Relaxed structures: HfAgZn

In HfAgZn, every Ag atom was replaced by Cd or In. Each began in the structure of HfAgZn, and the atoms and the lattice relaxed within its symmetry.

HfAgZn (P4/nmm), relaxed in vdW-DF-cx (Quantum ESPRESSO):
{"group": "P4/nmm", "origin": 2, "cell": {"a": 3.108, "c": 10.723}, "sites": [["Ag", "2c", 0.25, 0.25, 0.5856], ["Hf", "2c", 0.25, 0.25, 0.901], ["Zn", "2c", 0.25, 0.25, 0.2743]]}

HfAgZn (P4/nmm), relaxed in OFR2 (VASP):
{"group": "P4/nmm", "origin": 2, "cell": {"a": 3.118, "c": 10.692}, "sites": [["Ag", "2c", 0.25, 0.25, 0.5853], ["Hf", "2c", 0.25, 0.25, 0.9009], ["Zn", "2c", 0.25, 0.25, 0.2756]]}

HfAgZn (P4/nmm), relaxed in revTPSS (VASP):
{"group": "P4/nmm", "origin": 2, "cell": {"a": 3.105, "c": 10.677}, "sites": [["Ag", "2c", 0.25, 0.25, 0.5849], ["Hf", "2c", 0.25, 0.25, 0.9006], ["Zn", "2c", 0.25, 0.25, 0.2759]]}

HfCdZn (P4/nmm), relaxed in PBEsol (our DFT code):
{"group": "P4/nmm", "origin": 2, "cell": {"a": 3.043, "c": 11.992}, "sites": [["Cd", "2c", 0.25, 0.25, 0.5911], ["Hf", "2c", 0.25, 0.25, 0.9064], ["Zn", "2c", 0.25, 0.25, 0.2556]]}

HfCdZn (P4/nmm), relaxed in vdW-DF-cx (Quantum ESPRESSO):
{"group": "P4/nmm", "origin": 2, "cell": {"a": 3.039, "c": 11.965}, "sites": [["Cd", "2c", 0.25, 0.25, 0.5914], ["Hf", "2c", 0.25, 0.25, 0.9065], ["Zn", "2c", 0.25, 0.25, 0.2545]]}

HfCdZn (P4/nmm), relaxed in OFR2 (VASP):
{"group": "P4/nmm", "origin": 2, "cell": {"a": 3.045, "c": 11.991}, "sites": [["Cd", "2c", 0.25, 0.25, 0.5916], ["Hf", "2c", 0.25, 0.25, 0.9064], ["Zn", "2c", 0.25, 0.25, 0.2546]]}

HfCdZn (P4/nmm), relaxed in revTPSS (VASP):
{"group": "P4/nmm", "origin": 2, "cell": {"a": 3.038, "c": 11.932}, "sites": [["Cd", "2c", 0.25, 0.25, 0.591], ["Hf", "2c", 0.25, 0.25, 0.9061], ["Zn", "2c", 0.25, 0.25, 0.2556]]}

HfInZn (P4/nmm), unstable to distortion according to a learned potential, relaxed in PBEsol (our DFT code):
{"group": "P4/nmm", "origin": 2, "cell": {"a": 3.176, "c": 12.04}, "sites": [["Hf", "2c", 0.25, 0.25, 0.9136], ["In", "2c", 0.25, 0.25, 0.6059], ["Zn", "2c", 0.25, 0.25, 0.2362]]}

HfInZn (P4/nmm), unstable to distortion according to a learned potential, relaxed in vdW-DF-cx (Quantum ESPRESSO):
{"group": "P4/nmm", "origin": 2, "cell": {"a": 3.179, "c": 11.998}, "sites": [["Hf", "2c", 0.25, 0.25, 0.9137], ["In", "2c", 0.25, 0.25, 0.6059], ["Zn", "2c", 0.25, 0.25, 0.235]]}

HfInZn (P4/nmm), unstable to distortion according to a learned potential, relaxed in OFR2 (VASP):
{"group": "P4/nmm", "origin": 2, "cell": {"a": 3.162, "c": 12.207}, "sites": [["Hf", "2c", 0.25, 0.25, 0.9143], ["In", "2c", 0.25, 0.25, 0.6096], ["Zn", "2c", 0.25, 0.25, 0.234]]}

HfInZn (P4/nmm), unstable to distortion according to a learned potential, relaxed in revTPSS (VASP):
{"group": "P4/nmm", "origin": 2, "cell": {"a": 3.164, "c": 11.918}, "sites": [["Hf", "2c", 0.25, 0.25, 0.9126], ["In", "2c", 0.25, 0.25, 0.6044], ["Zn", "2c", 0.25, 0.25, 0.2379]]}

HfCdZn (P4/nmm), held on the lattice of HfAgZn, relaxed in r2SCAN (our DFT code):
{"group": "P4/nmm", "origin": 2, "cell": {"a": 3.148, "c": 10.748}, "sites": [["Cd", "2c", 0.25, 0.25, 0.5914], ["Hf", "2c", 0.25, 0.25, 0.9015], ["Zn", "2c", 0.25, 0.25, 0.2587]]}

HfCdZn (P4/nmm), held on the lattice of HfAgZn, relaxed in PBEsol (our DFT code):
{"group": "P4/nmm", "origin": 2, "cell": {"a": 3.113, "c": 10.716}, "sites": [["Cd", "2c", 0.25, 0.25, 0.5906], ["Hf", "2c", 0.25, 0.25, 0.9009], ["Zn", "2c", 0.25, 0.25, 0.2596]]}

HfCdZn (P4/nmm), held on the lattice of HfAgZn, relaxed in vdW-DF-cx (Quantum ESPRESSO):
{"group": "P4/nmm", "origin": 2, "cell": {"a": 3.108, "c": 10.721}, "sites": [["Cd", "2c", 0.25, 0.25, 0.591], ["Hf", "2c", 0.25, 0.25, 0.9012], ["Zn", "2c", 0.25, 0.25, 0.2582]]}

HfCdZn (P4/nmm), held on the lattice of HfAgZn, relaxed in OFR2 (VASP):
{"group": "P4/nmm", "origin": 2, "cell": {"a": 3.117, "c": 10.697}, "sites": [["Cd", "2c", 0.25, 0.25, 0.5912], ["Hf", "2c", 0.25, 0.25, 0.9013], ["Zn", "2c", 0.25, 0.25, 0.2584]]}

HfCdZn (P4/nmm), held on the lattice of HfAgZn, relaxed in revTPSS (VASP):
{"group": "P4/nmm", "origin": 2, "cell": {"a": 3.105, "c": 10.679}, "sites": [["Cd", "2c", 0.25, 0.25, 0.5908], ["Hf", "2c", 0.25, 0.25, 0.9007], ["Zn", "2c", 0.25, 0.25, 0.2592]]}
